MoTi3Si4 (Pmm2)

MoTi3Si4 was derived from WTi3Si4 (Pmm2; itself made from TiSi by substitution) by replacing W by Mo.

r2SCAN: meta-GGA DFT (our DFT code), gave the structure
HSE06: hybrid DFT (our DFT code), at the r2SCAN geometry
PBEsol: plane-wave DFT (our DFT code), relaxed for itself
PET-OMat-S: machine-learned potential, relaxed for itself

Computing times, on virtual CPUs of a shared AMD EPYC server
Method | k-points | One run
r2SCAN (our DFT code) | 14×5×8 | 3.4 min on 1 CPU
r2SCAN (VASP) | 14×5×8 | not given
PBEsol (our DFT code) | 14×5×8 | 86 s on 1 CPU
HSE06 (our DFT code) | 11×4×7 | 4.4 min on 6 CPUs
HSEsol (our DFT code) | 11×4×7 | 4 min on 6 CPUs
PET-OMat-S | n/a | under 1 s on 1 CPU
One run is the wall time to compute the 8-atom cell from scratch, at fixed geometry with those k-points, plus any analysis of its bands, orbitals and charges, which differs between methods.

HSE06 tends to make a metal's bands too wide and its moments too large, so a GGA is often nearer to measurement. The density of states is a broadened average over interpolated bands, and can be 20% or more from the value at the Fermi level itself.

data_MoTi3Si4
_symmetry_space_group_name_H-M 'Pmm2'
_symmetry_Int_Tables_number 25
_cell_length_a 3.008
_cell_length_b 8.14
_cell_length_c 4.811
_cell_angle_alpha 90
_cell_angle_beta 90
_cell_angle_gamma 90
loop_
_atom_site_label
_atom_site_fract_x
_atom_site_fract_y
_atom_site_fract_z
Si1 0 0.2432 0.623
Si2 0.5 0.2495 0.1268
Ti1 0 0.5 0.9734
Ti2 0.5 0.5 0.4783
Ti3 0 0 0.979
Mo1 0.5 0 0.4757

Property | r2SCAN | HSE06 | PBEsol | PET-OMat-S
Formation energy (eV/atom) | −0.411 | n/a | −0.513 | −0.437
Volume per atom (Å³) | 14.73 | n/a | 14.49 | 14.87
Bulk modulus (GPa) | n/a | n/a | 160 | 150
Density of states at E_F (states/eV per atom) | 0.45 | 0.32 | 0.51 | n/a
Shear modulus (GPa) | n/a | n/a | 79 | 63
Debye temperature from elasticity (K) | n/a | n/a | 541 | 484
Highest phonon at Γ (cm⁻¹) | n/a | n/a | 434 | 424

It has no band gap in r2SCAN, and the states at the Fermi level are mainly Ti d. It has none in HSE06 or HSEsol either.

At 0 K, PBEsol finds an imaginary vibration in a supercell of 144 atoms, which may only come from too few k-points.